Relaxed structures: BiSb5Se3Te6

One point defect at a time was put into BiSb5Se3Te6: Te vacancy (site 5 of 6); Cu interstitial. The perfect cell has 45 atoms. Its lattice was held, and the atoms relaxed.

BiSb5Se3Te6 (Cm), relaxed in r2SCAN+D3(BJ) (our DFT code):
{"group": "Cm", "cell": {"a": 21.916, "b": 4.212, "c": 11.268, "beta": 115.56}, "sites": [["Bi", "2a", 0.0953, 0.5, 0.677], ["Sb", "2a", 0.0719, 0, 0.3238], ["Sb", "2a", 0.239, 0.5, 0.3238], ["Sb", "2a", 0.2612, 0, 0.6745], ["Sb", "2a", 0.4049, 0, 0.3239], ["Sb", "2a", 0.427, 0.5, 0.6759], ["Se", "2a", 0.1665, 0.5, 0.4981], ["Se", "2a", 0.333, 0, 0.499], ["Se", "2a", 0.4995, 0.5, 0.4976], ["Te", "2a", 0.018, 0.5, 0.8476], ["Te", "2a", 0.1457, 0, 0.1546], ["Te", "2a", 0.1929, 0, 0.8506], ["Te", "2a", 0.3127, 0.5, 0.1554], ["Te", "2a", 0.3539, 0.5, 0.843], ["Te", "2a", 0.4783, 0, 0.1554]]}

BiSb5Se3Te6 (Cm), relaxed in PBE+D3(BJ) (our DFT code):
{"group": "Cm", "cell": {"a": 21.87, "b": 4.206, "c": 10.949, "beta": 116.33}, "sites": [["Bi", "2a", 0.4036, 0, 0.3175], ["Sb", "2a", 0.072, 0, 0.3199], ["Sb", "2a", 0.0962, 0.5, 0.6807], ["Sb", "2a", 0.2373, 0.5, 0.3204], ["Sb", "2a", 0.2623, 0, 0.682], ["Sb", "2a", 0.4289, 0.5, 0.6807], ["Se", "2a", 0.0011, 0, 0.5027], ["Se", "2a", 0.1673, 0.5, 0.501], ["Se", "2a", 0.3329, 0, 0.5023], ["Te", "2a", 0.0244, 0.5, 0.8564], ["Te", "2a", 0.143, 0, 0.144], ["Te", "2a", 0.1899, 0, 0.8572], ["Te", "2a", 0.3044, 0.5, 0.1364], ["Te", "2a", 0.3575, 0.5, 0.8585], ["Te", "2a", 0.4791, 0, 0.1402]]}

BiSb5Se3Te6 (Cm), relaxed in LDA (CP2K):
{"group": "Cm", "cell": {"a": 21.814, "b": 4.197, "c": 10.903, "beta": 116.38}, "sites": [["Bi", "2a", 0.4039, 0, 0.3184], ["Sb", "2a", 0.0721, 0, 0.321], ["Sb", "2a", 0.0958, 0.5, 0.6796], ["Sb", "2a", 0.2377, 0.5, 0.3218], ["Sb", "2a", 0.262, 0, 0.6808], ["Sb", "2a", 0.4287, 0.5, 0.6792], ["Se", "2a", 0.0012, 0, 0.5026], ["Se", "2a", 0.1671, 0.5, 0.5008], ["Se", "2a", 0.3329, 0, 0.502], ["Te", "2a", 0.0239, 0.5, 0.8548], ["Te", "2a", 0.1434, 0, 0.1458], ["Te", "2a", 0.1897, 0, 0.8557], ["Te", "2a", 0.3053, 0.5, 0.139], ["Te", "2a", 0.3572, 0.5, 0.8566], ["Te", "2a", 0.4791, 0, 0.1419]]}

A neutral Te vacancy (site 5 of 6) in BiSb5Se3Te6 (Cm), 45-atom cell, relaxed in r2SCAN+D3(BJ) (our DFT code):
44
Lattice="4.8654 0 -10.1632 0 -12.6346 0 -10.9578 6.3173 -0.005" pbc="T T T"
Te 3.652 -10.597 -8.571
Te 0.04 -8.423 -8.572
Te -3.672 -6.389 -8.575
Te 3.652 -6.249 -8.571
Te -0.03 -4.224 -8.583
Te -3.655 -2.106 -8.617
Te -0.03 0.012 -8.583
Te -3.672 2.178 -8.575
Sb 1.271 -10.555 -6.898
Sb -6.121 -6.712 -6.927
Sb 1.271 -6.291 -6.898
Sb -2.492 -4.264 -6.911
Sb -6.141 -2.106 -6.926
Sb -2.492 0.052 -6.911
Sb -6.121 2.501 -6.927
Sb -2.337 -8.423 -6.848
Sb 1.049 -2.106 -6.8
Se -1.056 -2.106 -5.222
Se -1.233 -6.308 -5.063
Se -4.866 -4.216 -5.094
Se -8.501 -2.106 -5.131
Se -4.866 0.004 -5.094
Se -8.521 2.142 -5.079
Se -1.233 2.097 -5.063
Se -4.883 4.212 -5.104
Se -8.521 6.281 -5.079
Sb -3.772 -2.106 -3.407
Sb -0.036 -8.423 -3.294
Bi -7.302 -4.244 -3.328
Sb 0.012 -4.249 -3.251
Bi -7.302 0.033 -3.328
Sb 0.012 0.038 -3.251
Sb -3.611 -6.27 -3.246
Sb -3.611 2.059 -3.246
Bi -7.32 4.212 -3.202
Te -2.41 -8.423 -1.571
Te -2.426 -4.204 -1.598
Te -5.983 -2.106 -1.579
Te -2.426 -0.008 -1.598
Te -6.009 -6.296 -1.486
Te -9.791 -4.196 -1.541
Te -9.791 -0.016 -1.541
Te -6.009 2.084 -1.486
Te -9.867 4.212 -1.502

A neutral Te vacancy (site 5 of 6) in BiSb5Se3Te6 (Cm), 45-atom cell, relaxed in PBE+D3(BJ) (our DFT code):
44
Lattice="4.8578 0 -9.8127 0 -12.6188 0 -10.935 6.3094 -0.0021" pbc="T T T"
Te 3.644 -10.601 -8.382
Te 0.033 -8.413 -8.395
Te -3.679 -6.365 -8.405
Te 3.644 -6.224 -8.382
Te 0.003 -4.209 -8.399
Te -3.646 -2.103 -8.444
Te 0.003 0.002 -8.399
Te -3.679 2.158 -8.405
Sb 1.235 -10.532 -6.682
Sb -2.38 -8.413 -6.669
Sb -6.146 -6.616 -6.721
Sb 1.235 -6.293 -6.682
Sb -2.464 -4.249 -6.724
Sb -6.104 -2.103 -6.712
Sb -2.464 0.043 -6.724
Sb -6.146 2.409 -6.721
Sb 1.163 -2.103 -6.623
Se -4.874 -4.271 -4.967
Se -1.05 -2.103 -5.03
Se -4.874 0.064 -4.967
Se -4.84 -8.413 -4.892
Se 2.439 -8.413 -4.939
Se -1.225 -6.298 -4.904
Se 2.426 -4.18 -4.908
Se 2.426 -0.026 -4.908
Se -1.225 2.091 -4.904
Sb -3.72 -2.103 -3.262
Sb -0.021 -8.413 -3.132
Sb -3.612 -6.288 -3.105
Bi -7.288 -4.227 -3.135
Sb 0.003 -4.223 -3.124
Bi -7.288 0.021 -3.135
Sb 0.003 0.017 -3.124
Sb -3.612 2.082 -3.105
Bi -7.297 4.206 -3.033
Te -2.421 -4.154 -1.451
Te -2.421 -0.052 -1.451
Te -2.403 -8.413 -1.385
Te -9.777 -4.195 -1.365
Te -5.964 -2.103 -1.4
Te -9.777 -0.011 -1.365
Te -5.988 -6.293 -1.308
Te -5.988 2.087 -1.308
Te -9.849 4.206 -1.337

A neutral Te vacancy (site 5 of 6) in BiSb5Se3Te6 (Cm), 45-atom cell, relaxed in LDA (CP2K):
44
Lattice="4.8457 0 -9.7668 0 -12.5896 0 -10.907 6.2948 -0.0016" pbc="T T T"
Te -3.639 -2.098 -8.387
Te 3.634 -10.566 -8.326
Te 0.026 -8.393 -8.342
Te -3.673 -6.34 -8.349
Te 3.634 -6.22 -8.326
Te 0.013 -4.193 -8.34
Te 0.013 -0.004 -8.34
Te -3.673 2.143 -8.349
Sb -2.446 -4.235 -6.686
Sb -6.09 -2.098 -6.66
Sb -2.446 0.038 -6.686
Sb 1.226 -10.504 -6.636
Sb -2.389 -8.393 -6.632
Sb -6.122 -6.529 -6.647
Sb 1.226 -6.283 -6.636
Sb 1.181 -2.098 -6.571
Sb -6.122 2.333 -6.647
Se -1.055 -2.098 -4.991
Se -4.822 -8.393 -4.868
Se 2.431 -8.393 -4.914
Se -1.218 -6.286 -4.885
Se -4.868 -4.27 -4.946
Se 2.414 -4.18 -4.881
Se 2.414 -0.017 -4.881
Se -4.868 0.074 -4.946
Se -1.218 2.09 -4.885
Sb -3.701 -2.098 -3.247
Sb -0.018 -8.393 -3.131
Sb -3.609 -6.283 -3.117
Bi -7.274 -4.214 -3.115
Sb 0.004 -4.209 -3.124
Bi -7.274 0.017 -3.115
Sb 0.004 0.012 -3.124
Sb -3.609 2.086 -3.117
Bi -7.27 4.197 -3.044
Te -2.419 -4.155 -1.471
Te -2.419 -0.042 -1.471
Te -2.399 -8.393 -1.403
Te -9.752 -4.188 -1.375
Te -5.957 -2.098 -1.407
Te -9.752 -0.009 -1.375
Te -9.797 4.197 -1.362
Te -5.98 -6.283 -1.329
Te -5.98 2.087 -1.329

A neutral Cu interstitial in BiSb5Se3Te6 (Cm), 45-atom cell, relaxed in r2SCAN+D3(BJ) (our DFT code):
46
Lattice="4.8654 0 -10.1632 0 -12.6346 0 -10.9578 6.3173 -0.005" pbc="T T T"
Te 3.635 -10.529 -8.597
Te 0.002 -8.422 -8.597
Te -3.6 -6.261 -8.622
Te 3.63 -6.315 -8.577
Te -0.063 -4.212 -8.597
Te -3.6 -2.162 -8.622
Te 3.63 -2.108 -8.577
Te 0.002 -0.001 -8.597
Te -3.651 2.106 -8.602
Sb 1.201 -10.529 -6.898
Sb -2.414 -8.45 -6.869
Sb -6.101 -6.314 -6.9
Sb 1.202 -6.325 -6.888
Sb -6.101 -2.109 -6.9
Sb 1.202 -2.098 -6.888
Sb -2.414 0.026 -6.869
Sb -6.083 2.106 -6.856
Sb -2.433 -4.212 -6.786
Se 2.455 -8.4 -5.144
Se -4.853 -4.212 -5.112
Se -4.867 0.005 -5.099
Se 2.455 -0.023 -5.144
Se -8.51 2.106 -5.091
Se -1.238 2.106 -5.121
Se -4.867 4.206 -5.099
Se -1.239 -6.335 -5.049
Se -1.239 -2.088 -5.049
Bi -7.3 -4.212 -3.401
Sb -0.018 -8.402 -3.285
Sb -3.636 -6.313 -3.298
Sb -0.015 -4.212 -3.263
Sb -3.636 -2.11 -3.298
Bi -7.304 0.012 -3.284
Sb -0.018 -0.022 -3.285
Sb -3.657 2.106 -3.316
Bi -7.304 4.2 -3.284
Te -2.428 -8.42 -1.602
Te -2.437 -4.212 -1.585
Te -2.428 -0.003 -1.602
Te -6.059 -6.265 -1.495
Te -9.74 -4.212 -1.54
Te -6.059 -2.158 -1.495
Te -9.817 -0.002 -1.534
Te -5.997 2.106 -1.508
Te -9.817 4.214 -1.534
Cu -7.385 -4.212 -0.05

A neutral Cu interstitial in BiSb5Se3Te6 (Cm), 45-atom cell, relaxed in PBE+D3(BJ) (our DFT code):
46
Lattice="4.8578 0 -9.8127 0 -12.6188 0 -10.935 6.3094 -0.0021" pbc="T T T"
Te 3.622 -10.516 -8.416
Te 0 -8.41 -8.42
Te -3.626 -6.299 -8.418
Te 3.615 -6.309 -8.391
Te -0.013 -4.206 -8.388
Te -3.626 -2.114 -8.418
Te 3.615 -2.103 -8.391
Te 0 -0.003 -8.42
Te -3.639 2.103 -8.426
Sb 1.195 -10.516 -6.705
Sb -2.405 -8.439 -6.668
Sb -6.095 -6.302 -6.685
Sb 1.2 -6.33 -6.678
Sb -6.095 -2.11 -6.685
Sb 1.2 -2.082 -6.678
Sb -2.405 0.027 -6.668
Sb -6.067 2.103 -6.674
Sb -2.422 -4.206 -6.608
Se 2.431 -8.406 -4.956
Se 2.431 -0.006 -4.956
Se -4.845 -8.412 -4.928
Se -1.232 -6.312 -4.889
Se -4.837 -4.206 -4.935
Se 2.425 -4.206 -4.922
Se -1.232 -2.101 -4.889
Se -4.845 -0.001 -4.928
Se -1.227 2.103 -4.93
Sb -3.616 -6.302 -3.157
Bi -7.289 -4.206 -3.213
Sb -3.616 -2.111 -3.157
Sb -3.641 2.103 -3.155
Sb -0.018 -8.386 -3.14
Sb -0.011 -4.206 -3.111
Bi -7.296 0.016 -3.135
Sb -0.018 -0.027 -3.14
Bi -7.296 4.19 -3.135
Te -2.422 -8.409 -1.429
Te -9.769 -4.206 -1.39
Te -2.429 -4.206 -1.408
Te -9.786 -0.003 -1.36
Te -2.422 -0.003 -1.429
Te -9.786 4.21 -1.36
Te -6.012 -6.299 -1.343
Te -6.012 -2.113 -1.343
Te -5.995 2.103 -1.34
Cu -7.329 -4.206 -0.034

A neutral Cu interstitial in BiSb5Se3Te6 (Cm), 45-atom cell, relaxed in LDA (CP2K):
46
Lattice="4.8457 0 -9.7668 0 -12.5896 0 -10.907 6.2948 -0.0016" pbc="T T T"
Te 3.613 -10.491 -8.361
Te -0.001 -8.392 -8.364
Te -3.606 -6.266 -8.366
Te -3.606 -2.128 -8.366
Te -0.001 -0.001 -8.364
Te -3.631 2.098 -8.366
Te 3.61 -6.294 -8.337
Te -0.035 -4.197 -8.335
Te 3.61 -2.1 -8.337
Sb 1.193 -10.491 -6.661
Sb -2.401 -8.416 -6.626
Sb -6.078 -6.287 -6.645
Sb 1.199 -6.315 -6.64
Sb -6.078 -2.106 -6.645
Sb 1.199 -2.078 -6.64
Sb -2.401 0.023 -6.626
Sb -6.053 2.098 -6.625
Sb -2.416 -4.197 -6.549
Se -4.833 -8.393 -4.904
Se 2.425 -8.383 -4.938
Se -1.228 -6.303 -4.86
Se -4.826 -4.197 -4.909
Se 2.42 -4.197 -4.895
Se -1.228 -2.091 -4.86
Se -4.833 0 -4.904
Se 2.425 -0.01 -4.938
Se -1.228 2.098 -4.91
Bi -7.272 -4.197 -3.219
Sb -3.635 2.098 -3.157
Sb -0.012 -8.367 -3.133
Sb -3.611 -6.286 -3.147
Sb -0.006 -4.197 -3.11
Sb -3.611 -2.107 -3.147
Bi -7.279 0.015 -3.128
Sb -0.012 -0.026 -3.133
Bi -7.279 4.182 -3.128
Te -2.415 -8.393 -1.441
Te -6.016 -6.27 -1.355
Te -9.717 -4.197 -1.4
Te -2.419 -4.197 -1.418
Te -6.016 -2.123 -1.355
Te -9.754 -0.001 -1.374
Te -2.415 -0.001 -1.441
Te -5.988 2.098 -1.357
Te -9.754 4.197 -1.374
Cu -7.302 -4.197 -0.028
